Monoclinic InGa2Al3As4Bi2 from first principles

InGa2Al3As4Bi2 was built from In3Al3As4Sb2 (Cm; itself made from AlAs by substitution) by replacing 66.7% of the In by Ga in an ordered pattern, then replacing Sb by Bi.

Method
The geometry is from r2SCAN (our DFT code, 500 eV cutoff) under symmetry constraints. Values from the hybrid HSE06 (our DFT code) and PBEsol (our DFT code) follow a separate relaxation.

Computing times, on virtual CPUs of a shared AMD EPYC server
Method | k-points | One run
r2SCAN (our DFT code) | 6×6×3 | 2.5 min on 1 CPU
PBEsol (our DFT code) | 6×6×3 | 1.7 min on 1 CPU
r2SCAN0 (our DFT code) | 4×4×2 | 3.2 min on 2 CPUs
HSE06 (our DFT code) | 4×4×2 | 1.9 min on 2 CPUs
One run is the wall time to compute the 12-atom cell from scratch, at fixed geometry with those k-points, plus any analysis of its bands, orbitals and charges, which differs between methods. Semilocal runs correct the energies, forces and stresses of r2SCAN0 (our DFT code) and HSE06 (our DFT code) for a coarse k-mesh, and a single run's time leaves them out.

Spin-orbit coupling is left out of the properties listed below, though the crystal holds Bi. The HSE06 k-mesh is coarse, which can put its gap about 0.1 eV off.

Structure
The crystal is monoclinic (Cm). Its primitive cell in extended XYZ format, in Å:
12
Lattice="0 -4.2067 0 7.8306 2.1033 -0.004 -2.759 0 9.6827" pbc="T T T"
Al 4.127 0 0.459
Al 2.086 0 4.379
Al 6.11 -2.103 3.581
As 0.12 -2.103 9.552
As 3.672 0 9.182
As 0.476 0 2.452
As 1.928 -2.103 5.732
Ga 0.614 -2.103 1.035
Ga -0.117 -2.103 7.113
In 3.824 -2.103 7.591
Bi 4.513 0 3.116
Bi -1.49 0 6.282

Properties
Band gap (eV): r2SCAN gives 0.00, HSE06 gives 0.24, PBEsol gives 0.00
Formation energy (eV/atom): r2SCAN gives −0.283, HSE06 gives −0.291, PBEsol gives −0.140
Volume per atom (Å³): r2SCAN gives 26.58, HSE06 gives 26.55, PBEsol gives 26.38
Bulk modulus (GPa): PBEsol gives 56
Shear modulus (GPa): PBEsol gives 29
Debye temperature from elasticity (K): PBEsol gives 255

It has no band gap in r2SCAN. Local-orbital PBEsol in the program CP2K has no result, as its relaxation didn't settle in 14 steps.

Stability
At 0 K, r2SCAN finds no imaginary vibration at the zone centre.